Relaxed structures: Sc2Ge2O7

In Sc2Ge2O7, one Ge atom in 6 was replaced by Li, Mn or Au. All runs used one cell of 33 atoms, in which the atoms and the lattice relaxed.

Li substituting for Ge in Sc2Ge2O7 (C2/m), 1 in 6, spin-polarized, relaxed in HSE06:
33
Lattice="-5.4377 0 -4.781 -4.3137 4.4328 4.8223 4.3137 4.4328 -4.8223" pbc="T T T"
Li 0.252 4.433 -7.781
O -1.633 4.433 -7.205
Ge -3.377 4.433 -6.622
O 0.999 4.433 -6.065
O -3.473 2.923 -5.722
O -3.473 5.942 -5.722
Sc -2.113 1.632 -4.817
Sc -2.113 7.233 -4.817
O -0.851 3.002 -3.867
O -0.851 5.863 -3.867
O -4.04 1.82 -3.849
O -4.04 7.046 -3.849
O -5.133 4.433 -3.492
O 1.479 4.433 -3.49
Ge -1.075 4.433 -2.898
O -2.629 4.433 -2.179
Ge -4.336 4.433 -1.94
O -0.139 4.433 -1.377
O -6.87 4.433 -1.283
O -1.323 1.53 -0.968
O -4.581 2.981 -0.981
O -4.581 5.884 -0.981
O -1.323 7.335 -0.968
Sc -3.25 1.646 -0.025
Sc -0.126 2.815 0.02
Sc -0.126 6.05 0.02
Sc -3.25 7.22 -0.025
O -2 3.007 0.997
O -2 5.858 0.997
O -6.312 4.433 1.287
Ge -2.333 4.433 1.981
O -3.978 4.433 2.424
Ge -5.682 4.433 2.961

Li substituting for Ge in Sc2Ge2O7 (C2/m), 1 in 6, spin-polarized, relaxed in r2SCAN:
33
Lattice="-5.4603 0 -4.7463 -4.3685 4.4059 4.8291 4.3685 4.4059 -4.8291" pbc="T T T"
Li 0.343 4.406 -7.796
O -1.395 4.406 -7.163
Ge -3.076 4.406 -6.667
O 0.67 4.406 -5.959
O -3.439 2.933 -5.745
O -3.439 5.878 -5.745
Sc -2.13 1.653 -4.768
Sc -2.13 7.159 -4.768
O -4.065 1.795 -3.88
O -4.065 7.017 -3.88
O -0.826 2.94 -3.765
O -0.826 5.871 -3.765
O -5.317 4.406 -3.409
O 1.491 4.406 -3.434
Ge -1.11 4.406 -2.853
O -2.79 4.406 -2.517
Ge -4.394 4.406 -1.91
O -0.356 4.406 -1.27
O -6.895 4.406 -1.202
O -1.405 1.445 -0.975
O -1.405 7.367 -0.975
O -4.605 2.976 -0.917
O -4.605 5.836 -0.917
Sc -3.329 1.636 0.05
Sc -0.137 2.775 -0.002
Sc -0.137 6.036 -0.002
Sc -3.329 7.175 0.05
O -1.994 2.943 1.002
O -1.994 5.868 1.002
O -6.38 4.406 1.379
Ge -2.189 4.406 1.957
O -3.872 4.406 2.372
Ge -5.502 4.406 2.906

Mn substituting for Ge in Sc2Ge2O7 (C2/m), 1 in 6, spin-polarized, relaxed in HSE06:
33
Lattice="-5.4299 0 -4.8632 -4.2649 4.3626 4.8573 4.2649 4.3626 -4.8573" pbc="T T T"
Mn 0.174 4.363 -7.788
O -1.496 4.363 -7.252
Ge -3.169 4.363 -6.841
O 0.802 4.363 -6.047
O -3.468 2.942 -5.861
O -3.468 5.784 -5.861
Sc -2.218 1.679 -4.882
Sc -2.218 7.046 -4.882
O -4.146 1.396 -4.019
O -4.146 7.329 -4.019
O -0.878 2.909 -3.848
O -0.878 5.816 -3.848
O -5.166 4.363 -3.521
O 1.371 4.363 -3.487
Ge -1.072 4.363 -2.884
O -2.742 4.363 -2.481
Ge -4.372 4.363 -1.95
O -6.822 4.363 -1.319
O -0.324 4.363 -1.297
O -1.303 1.473 -0.987
O -4.572 2.924 -0.971
O -4.572 5.801 -0.971
O -1.303 7.252 -0.987
Sc -3.241 1.648 0.041
Sc -0.012 2.728 -0.003
Sc -0.012 5.998 -0.003
Sc -3.241 7.077 0.041
O -1.904 2.903 1.014
O -1.904 5.822 1.014
O -6.408 4.363 1.442
Ge -2.154 4.363 1.955
O -3.878 4.363 2.171
Ge -5.425 4.363 2.95

Mn substituting for Ge in Sc2Ge2O7 (C2/m), 1 in 6, spin-polarized, relaxed in PBEsol:
33
Lattice="-5.416 0 -4.884 -4.2282 4.3596 4.8491 4.2282 4.3596 -4.8491" pbc="T T T"
Mn 0.16 4.36 -7.774
O -1.475 4.36 -7.137
Ge -3.189 4.36 -6.845
O 0.842 4.36 -6.062
O -3.493 2.925 -5.867
O -3.493 5.795 -5.867
Sc -2.223 1.682 -4.878
Sc -2.223 7.037 -4.878
O -4.151 1.391 -4.026
O -4.151 7.329 -4.026
O -0.865 2.888 -3.857
O -0.865 5.832 -3.857
O -5.249 4.36 -3.518
O 1.354 4.36 -3.491
Ge -1.074 4.36 -2.899
O -2.798 4.36 -2.699
Ge -4.369 4.36 -1.971
O -6.775 4.36 -1.306
O -0.373 4.36 -1.281
O -1.289 1.493 -1.001
O -4.533 2.909 -0.987
O -4.533 5.81 -0.987
O -1.289 7.226 -1.001
Sc -3.214 1.655 0.032
Sc -0.013 2.715 -0.001
Sc -0.013 6.004 -0.001
Sc -3.214 7.064 0.032
O -1.888 2.864 1.021
O -1.888 5.855 1.021
O -6.36 4.36 1.399
Ge -2.085 4.36 1.951
O -3.834 4.36 2.129
Ge -5.383 4.36 2.93

Mn substituting for Ge in Sc2Ge2O7 (C2/m), 1 in 6, spin-polarized, relaxed in r2SCAN:
33
Lattice="-5.4517 0 -4.8653 -4.2764 4.3545 4.8532 4.2764 4.3545 -4.8532" pbc="T T T"
Mn 0.172 4.354 -7.771
O -1.507 4.354 -7.24
Ge -3.186 4.354 -6.844
O 0.784 4.354 -6.033
O -3.492 2.932 -5.866
O -3.492 5.777 -5.866
Sc -2.23 1.681 -4.877
Sc -2.23 7.028 -4.877
O -4.162 1.401 -4.011
O -4.162 7.308 -4.011
O -0.876 2.895 -3.839
O -0.876 5.814 -3.839
O -5.201 4.354 -3.519
O 1.374 4.354 -3.487
Ge -1.078 4.354 -2.881
O -2.763 4.354 -2.53
Ge -4.382 4.354 -1.96
O -6.858 4.354 -1.308
O -0.344 4.354 -1.289
O -1.308 1.47 -0.997
O -4.587 2.915 -0.981
O -4.587 5.794 -0.981
O -1.308 7.238 -0.997
Sc -3.252 1.651 0.041
Sc -0.012 2.716 -0.001
Sc -0.012 5.993 -0.001
Sc -3.252 7.058 0.041
O -1.903 2.886 1.023
O -1.903 5.823 1.023
O -6.423 4.354 1.438
Ge -2.147 4.354 1.957
O -3.881 4.354 2.138
Ge -5.42 4.354 2.931
